Zr3ScAg4 (I4mm)

This crystal was built from ZrAu (P4/nmm) by replacing 25% of the Zr by Sc in an ordered pattern, then replacing Au by Ag.

Our DFT code relaxed the cell in r2SCAN, with our DFT code's soft PAW datasets, plane waves to 500 eV, Gaussian smearing of 0.1 eV. A copy was also relaxed with the hybrid HISS+SOC (our DFT code), PBEsol (our DFT code) and the machine-learned potential MACE-MPA-0.

Computing times, on virtual CPUs of a shared AMD EPYC server
Method | k-points | One run
r2SCAN (our DFT code) | 8×8×8 | 93 s on 1 CPU
PBEsol (our DFT code) | 8×8×8 | 60 s on 1 CPU
OFR2 (VASP) | 8×8×8 | not given
r2SCAN+SOC (our DFT code) | 8×8×8 | 2.4 min on 6 CPUs
HISS+SOC (our DFT code) | 7×7×7 | 4.8 min on 16 CPUs
MACE-MPA-0 | n/a | under 1 s on 1 CPU
One run is the wall time to compute the 8-atom cell from scratch, at fixed geometry with those k-points, plus any analysis of its bands, orbitals and charges, which differs between methods.

HISS+SOC tends to make a metal's bands too wide and its moments too large, so a GGA is often nearer to measurement. HISS is a doubly range-separated hybrid on PBE, with exact exchange only at middle range. The density of states is a broadened average over interpolated bands, and can be 20% or more from the value at the Fermi level itself.

{"space_group": "I4mm (No. 107)", "abc_angstrom": [4.908, 4.908, 13.264], "angles": [90, 90, 90], "sites": [["Sc", "2a", 0, 0, 0.8237], ["Zr", "2a", 0, 0, 0.322], ["Zr", "4b", 0, 0.5, 0.1784], ["Ag", "2a", 0, 0, 0.0559], ["Ag", "2a", 0, 0, 0.5565], ["Ag", "4b", 0, 0.5, 0.4425]]}

Property | Method and value
Formation energy (eV/atom) | r2SCAN gives −0.154, PBEsol gives −0.177, MACE-MPA-0 gives −0.141
Volume per atom (Å³) | r2SCAN gives 19.97, HISS+SOC gives 20.15, PBEsol gives 19.31, MACE-MPA-0 gives 20.08
Bulk modulus (GPa) | PBEsol gives 112, MACE-MPA-0 gives 97
Density of states at E_F (states/eV per atom) | r2SCAN gives 0.60, HISS+SOC gives 0.50, PBEsol gives 0.62
Shear modulus (GPa) | PBEsol gives 51, MACE-MPA-0 gives 37
Debye temperature from elasticity (K) | PBEsol gives 311, MACE-MPA-0 gives 269

It has no band gap in r2SCAN. It has none in HISS+SOC either.

At 0 K, r2SCAN finds no imaginary vibration at the zone centre.